Magnetic moments of KGdSiS4 (P21/m)

The starting structure is that of KLaSiS4 (P21/m), with La replaced by Gd.

Method
VASP relaxed the atoms and the lattice in PBE+U, with PBE PAW potentials (Si, S, K_sv, Gd), a 520 eV cutoff, Gaussian smearing of 0.05 eV, U = 6 eV on Gd f and 4×4×3 k-points along the computed cell's own vectors. The spins are collinear and spin–orbit coupling is left out, so no moment has an orbital part. An atom's moment is the part within a sphere round it, so the atoms' moments needn't add up to the cell's. In a test, a search of spin orders like the one below ended with antiparallel spins for three in four known antiferromagnets, and with parallel ones for seven in eight ferromagnets.

Computing times, on virtual CPUs of a shared Intel Xeon server
Method | k-points | Work | Runs | Total CPU time
PBE+U (VASP) | 4×4×3 | 1 cell of 14 atoms, relaxed | 5 | 9.1 h
A total includes any relaxation, mostly from another method's geometry, and further runs for band edges, spin states, other properties or references, whose cells and meshes can differ.

A machine-learned potential finds that the relaxed structure, once disturbed, distorts and gains about 9 meV per atom or more. The PBE+U formation energy is against the pure elements, each relaxed by the same method. It includes the fitted corrections of Wang et al. (2021) that the Materials Project uses: −0.503 eV for each S. In a test on known compounds, such values lay typically 0.05 eV per atom from measured enthalpies, and over 0.18 in one case of ten. It doesn't show whether the crystal is stable against other compounds.

Structure
The crystal is monoclinic, P21/m (No. 11), with a = 6.471 Å, b = 6.627 Å, c = 8.752 Å, β = 107.1°. These and the sites are of the conventional cell, and the computed one has 14 atoms.

Element | Site | Position | Spin moment in PBE+U (μB)
Si | 2e | 0.2239, 1/4, 0.3261 | 0.00
S | 4f | 0.0046, 0.0002, 0.2875 | −0.02
S | 2e | 0.4201, 1/4, 0.1716 | −0.01
S | 2e | 0.4154, 1/4, 0.5695 | −0.02
K | 2e | 0.2701, 3/4, 0.0650 | 0.00
Gd | 2e | 0.7720, 1/4, 0.4494 | 6.87

Results
Property | Method and value
Net spin moment of the 14-atom cell | PBE+U gives 14.00 μB
Formation energy | PBE+U gives −1.698 eV/atom
Volume | PBE+U gives 25.62 Å³ per atom

In PBE+U the state given has parallel spins, and a gap at the computed k-points. Its spins started with sizes of 7 μB on Gd. The crystal was first relaxed from a start with parallel spins, and two other patterns of signs were then tried at that geometry. The first state is the one given. The nearest other had antiparallel spins that cancel, and lay within 1 meV per atom of Gd of it, above or below. So small a difference leaves the true order open. The relaxation kept the symmetry of the atoms and their starting spins. Any distortions of under 0.02 Å were then averaged out.